Relaxed structures: WTi2Mo2C5

Biaxial strain was applied to WTi2Mo2C5 in the (0001) plane. Positive strain is tensile. The atoms and the rest of the lattice relaxed, so that the only stress is the imposed one.

WTi2Mo2C5 (R3m), unstable to distortion according to a learned potential, relaxed in PBEsol (VASP):
{"group": "R3m", "cell": {"a": 3.043, "c": 37.662}, "sites": [["C", "3a", 0, 0, 0.0007], ["C", "3a", 0, 0, 0.1995], ["C", "3a", 0, 0, 0.3999], ["C", "3a", 0, 0, 0.6002], ["C", "3a", 0, 0, 0.7994], ["Mo", "3a", 0, 0, 0.3012], ["Mo", "3a", 0, 0, 0.9001], ["Ti", "3a", 0, 0, 0.0995], ["Ti", "3a", 0, 0, 0.7004], ["W", "3a", 0, 0, 0.4991]]}

WTi2Mo2C5 (R3m), -1.2% biaxial strain in the (0001) plane, relaxed in r2SCAN (VASP):
{"group": "R3m", "cell": {"a": 3.028, "c": 38.314}, "sites": [["C", "3a", 0, 0, 0.0008], ["C", "3a", 0, 0, 0.1991], ["C", "3a", 0, 0, 0.4], ["C", "3a", 0, 0, 0.6002], ["C", "3a", 0, 0, 0.7994], ["Mo", "3a", 0, 0, 0.3015], ["Mo", "3a", 0, 0, 0.9002], ["Ti", "3a", 0, 0, 0.0995], ["Ti", "3a", 0, 0, 0.7005], ["W", "3a", 0, 0, 0.4989]]}

WTi2Mo2C5 (R3m), -1.2% biaxial strain in the (0001) plane, relaxed in PBEsol (VASP):
{"group": "R3m", "cell": {"a": 3.007, "c": 38.055}, "sites": [["C", "3a", 0, 0, 0.2009], ["C", "3a", 0, 0, 0.3996], ["C", "3a", 0, 0, 0.6001], ["C", "3a", 0, 0, 0.8007], ["C", "3a", 0, 0, 0.999], ["Mo", "3a", 0, 0, 0.0998], ["Mo", "3a", 0, 0, 0.6985], ["Ti", "3a", 0, 0, 0.2995], ["Ti", "3a", 0, 0, 0.9006], ["W", "3a", 0, 0, 0.5012]]}

WTi2Mo2C5 (R3m), -2.4% biaxial strain in the (0001) plane, relaxed in r2SCAN (VASP):
{"group": "R3m", "cell": {"a": 2.992, "c": 38.709}, "sites": [["C", "3a", 0, 0, 0.0011], ["C", "3a", 0, 0, 0.199], ["C", "3a", 0, 0, 0.4], ["C", "3a", 0, 0, 0.6004], ["C", "3a", 0, 0, 0.799], ["Mo", "3a", 0, 0, 0.3018], ["Mo", "3a", 0, 0, 0.9002], ["Ti", "3a", 0, 0, 0.0994], ["Ti", "3a", 0, 0, 0.7005], ["W", "3a", 0, 0, 0.4985]]}

WTi2Mo2C5 (R3m), -2.4% biaxial strain in the (0001) plane, relaxed in PBEsol (VASP):
{"group": "R3m", "cell": {"a": 2.97, "c": 38.474}, "sites": [["C", "3a", 0, 0, 0.2013], ["C", "3a", 0, 0, 0.3994], ["C", "3a", 0, 0, 0.6001], ["C", "3a", 0, 0, 0.8008], ["C", "3a", 0, 0, 0.9987], ["Mo", "3a", 0, 0, 0.0998], ["Mo", "3a", 0, 0, 0.6981], ["Ti", "3a", 0, 0, 0.2995], ["Ti", "3a", 0, 0, 0.9006], ["W", "3a", 0, 0, 0.5016]]}

WTi2Mo2C5 (R3m), -3.6% biaxial strain in the (0001) plane, relaxed in r2SCAN (VASP):
{"group": "R3m", "cell": {"a": 2.955, "c": 39.102}, "sites": [["C", "3a", 0, 0, 0.2013], ["C", "3a", 0, 0, 0.3994], ["C", "3a", 0, 0, 0.6], ["C", "3a", 0, 0, 0.8012], ["C", "3a", 0, 0, 0.9985], ["Mo", "3a", 0, 0, 0.0998], ["Mo", "3a", 0, 0, 0.6978], ["Ti", "3a", 0, 0, 0.2994], ["Ti", "3a", 0, 0, 0.9007], ["W", "3a", 0, 0, 0.5019]]}

WTi2Mo2C5 (R3m), -3.6% biaxial strain in the (0001) plane, relaxed in PBEsol (VASP):
{"group": "R3m", "cell": {"a": 2.934, "c": 38.887}, "sites": [["C", "3a", 0, 0, 0.2016], ["C", "3a", 0, 0, 0.3992], ["C", "3a", 0, 0, 0.6001], ["C", "3a", 0, 0, 0.801], ["C", "3a", 0, 0, 0.9984], ["Mo", "3a", 0, 0, 0.0998], ["Mo", "3a", 0, 0, 0.6978], ["Ti", "3a", 0, 0, 0.2994], ["Ti", "3a", 0, 0, 0.9008], ["W", "3a", 0, 0, 0.502]]}

WTi2Mo2C5 (R3m), -3.6% biaxial strain in the (0001) plane, other dimensions held, relaxed in r2SCAN (VASP):
{"group": "R3m", "cell": {"a": 2.955, "c": 37.942}, "sites": [["C", "3a", 0, 0, 0.2013], ["C", "3a", 0, 0, 0.3994], ["C", "3a", 0, 0, 0.6001], ["C", "3a", 0, 0, 0.8009], ["C", "3a", 0, 0, 0.9986], ["Mo", "3a", 0, 0, 0.0998], ["Mo", "3a", 0, 0, 0.6982], ["Ti", "3a", 0, 0, 0.2994], ["Ti", "3a", 0, 0, 0.9007], ["W", "3a", 0, 0, 0.5016]]}

WTi2Mo2C5 (R3m), -3.6% biaxial strain in the (0001) plane, other dimensions held, relaxed in PBEsol (VASP):
{"group": "R3m", "cell": {"a": 2.934, "c": 37.661}, "sites": [["C", "3a", 0, 0, 0.2016], ["C", "3a", 0, 0, 0.3993], ["C", "3a", 0, 0, 0.6001], ["C", "3a", 0, 0, 0.8008], ["C", "3a", 0, 0, 0.9984], ["Mo", "3a", 0, 0, 0.0998], ["Mo", "3a", 0, 0, 0.6981], ["Ti", "3a", 0, 0, 0.2994], ["Ti", "3a", 0, 0, 0.9008], ["W", "3a", 0, 0, 0.5017]]}
